TaRuIrCu (Pmmm)

TaRuIrCu was modelled from TaRuIrCo (Pmmm) by replacing Co by Cu.

Our DFT code relaxed the cell in r2SCAN, with our DFT code's soft PAW datasets, plane waves to 500 eV, Gaussian smearing of 0.1 eV. A copy was also relaxed with PBEsol (our DFT code).

Computing times, on virtual CPUs of a shared AMD EPYC server
Method | k-points | One run
r2SCAN (our DFT code) | 10×10×10 | 47 s on 1 CPU
PBEsol (our DFT code) | 10×10×10 | 36 s on 1 CPU
SCAN+rVV10 (VASP) | 10×10×10 | not given
LAK (VASP) | 10×10×10 | not given
HSE06 (our DFT code) | 8×8×8 | 48 s on 4 CPUs
HISS+SOC (our DFT code) | 8×8×8 | 3.9 min on 12 CPUs
One run is the wall time to compute the 4-atom cell from scratch, at fixed geometry with those k-points, plus any analysis of its bands, orbitals and charges, which differs between methods.

The plasma energy is the unscreened one, from the bands' slopes on the Fermi surface, which was sampled on a fine grid of its own, and not on the k-mesh. It is not the plasmon's energy, which is shifted by transitions between bands. Among metals that have been measured, Drude fits to optical data mostly come within 10% of such values for simple and noble metals. They are up to about 40% lower for transition metals and their compounds, and lower still for strongly correlated ones. The mean over directions is a root mean square. Spin-orbit coupling can matter with Ir and Ta: in tests on metals with 5d elements, it lowered the plasma energy by 5% typically and 17% at most. The resistivity is only the part that phonons cause in a perfect, ordered crystal, by the Boltzmann equation with harmonic phonons and no thermal expansion. In tests, half of 74 compounds measured 1.1 to 2 times r2SCAN's value, or 1.2 to 2.1 times PBEsol's, in part from their defects. A quarter measured more, carbides often several times as much, and a few about a third less than was computed. Spin-orbit coupling is left out, and can matter with Ir or Ta: in tests with Ta, W, Re, Ir and Pt, leaving it out put the resistivity 4 to 36% low. The mean over directions is the inverse of the mean conductivity, and is near a polycrystal's value.

The crystal is orthorhombic (Pmmm). Its primitive cell in POSCAR format:
TaRuIrCu
1.0
3.5972 0 0
0 3.9325 0
0 0 4.0017
Cu Ru Ta Ir
1 1 1 1
Direct
0 0.5 0.5
0.5 0.5 0
0 0 0
0.5 0 0.5

Property | r2SCAN | PBEsol
Formation energy (eV/atom) | −0.322 | −0.283
Volume per atom (Å³) | 14.15 | 13.97
Resistivity from phonons at 300 K (mean over directions), in μΩ cm | 25.5 | 23.2
Drude plasma energy (mean over directions), in eV | 4.62 | 4.63

It has no band gap in r2SCAN, and the states at the Fermi level are mainly Ru d and Ir d. It has none in HSE06 or HISS+SOC either.

At 0 K, r2SCAN finds no imaginary vibration in a supercell of 256 atoms.